Relaxed structures: HfZrGe2As2

One point defect at a time was put into HfZrGe2As2: As vacancy (5-fold site); Hf vacancy; Zr-on-Hf antisite. The perfect cell has 24 atoms. Its lattice was held, and the atoms relaxed.

A neutral As vacancy (5-fold site) in HfZrGe2As2 (P4mm), 24-atom cell, relaxed in r2SCAN:
{"group": "I4mm", "cell": {"a": 7.342, "c": 16.642}, "sites": [["As", "2a", 0, 0, 0.6764], ["As", "4b", 0, 0.5, 0.1723], ["As", "8c", 0.2462, 0.2462, 0.0571], ["Ge", "8d", 0, 0.2488, 0.3637], ["Ge", "8d", 0, 0.2512, 0.8659], ["Hf", "2a", 0, 0, 0.0001], ["Hf", "2a", 0, 0, 0.5019], ["Hf", "4b", 0, 0.5, 0.0006], ["Zr", "8c", 0.2419, 0.2419, 0.73]]}

A neutral As vacancy (5-fold site) in HfZrGe2As2 (P4mm), 24-atom cell, relaxed in PBEsol:
{"group": "I4mm", "cell": {"a": 7.287, "c": 16.457}, "sites": [["As", "2a", 0, 0, 0.6766], ["As", "4b", 0, 0.5, 0.1714], ["As", "8c", 0.2477, 0.2477, 0.0575], ["Ge", "8d", 0, 0.249, 0.3638], ["Ge", "8d", 0, 0.2505, 0.8659], ["Hf", "2a", 0, 0, 0.0014], ["Hf", "2a", 0, 0, 0.5015], ["Hf", "4b", 0, 0.5, 0.4999], ["Zr", "8c", 0.2445, 0.2445, 0.7301]]}

A neutral Hf vacancy in HfZrGe2As2 (P4mm), 24-atom cell, relaxed in r2SCAN:
{"group": "I4mm", "cell": {"a": 7.342, "c": 16.642}, "sites": [["As", "2a", 0, 0, 0.1866], ["As", "2a", 0, 0, 0.6645], ["As", "4b", 0, 0.5, 0.1738], ["As", "8c", 0.2471, 0.2471, 0.0541], ["Ge", "8d", 0, 0.2502, 0.8681], ["Ge", "8d", 0, 0.252, 0.365], ["Hf", "2a", 0, 0, 0.4981], ["Hf", "4b", 0, 0.5, 0.0013], ["Zr", "8c", 0.2492, 0.2492, 0.7287]]}

A neutral Hf vacancy in HfZrGe2As2 (P4mm), 24-atom cell, relaxed in PBEsol:
{"group": "I4mm", "cell": {"a": 7.287, "c": 16.457}, "sites": [["As", "2a", 0, 0, 0.184], ["As", "2a", 0, 0, 0.6648], ["As", "4b", 0, 0.5, 0.1733], ["As", "8c", 0.245, 0.245, 0.0543], ["Ge", "8d", 0, 0.2494, 0.8688], ["Ge", "8d", 0, 0.2515, 0.3647], ["Hf", "2a", 0, 0, 0.4982], ["Hf", "4b", 0, 0.5, 0.0007], ["Zr", "8c", 0.2491, 0.2491, 0.7292]]}

A neutral Zr-on-Hf antisite in HfZrGe2As2 (P4mm), 24-atom cell, relaxed in r2SCAN:
{"group": "I4mm", "cell": {"a": 7.342, "c": 16.642}, "sites": [["As", "2a", 0, 0, 0.1745], ["As", "2a", 0, 0, 0.6727], ["As", "4b", 0, 0.5, 0.1732], ["As", "8c", 0.2488, 0.2488, 0.5554], ["Ge", "8d", 0, 0.2502, 0.3658], ["Ge", "8d", 0, 0.2502, 0.8656], ["Hf", "2a", 0, 0, 0.5001], ["Hf", "4b", 0, 0.5, 0.0006], ["Zr", "2a", 0, 0, 0.0006], ["Zr", "8c", 0.2499, 0.2499, 0.2302]]}

A neutral Zr-on-Hf antisite in HfZrGe2As2 (P4mm), 24-atom cell, relaxed in PBEsol:
{"group": "I4mm", "cell": {"a": 7.287, "c": 16.457}, "sites": [["As", "2a", 0, 0, 0.1739], ["As", "2a", 0, 0, 0.6724], ["As", "4b", 0, 0.5, 0.1728], ["As", "8c", 0.249, 0.249, 0.5562], ["Ge", "8d", 0, 0.2501, 0.8655], ["Ge", "8d", 0, 0.2502, 0.3656], ["Hf", "2a", 0, 0, 0.4997], ["Hf", "4b", 0, 0.5, 0.0002], ["Zr", "2a", 0, 0, 0.0002], ["Zr", "8c", 0.2499, 0.2499, 0.2306]]}
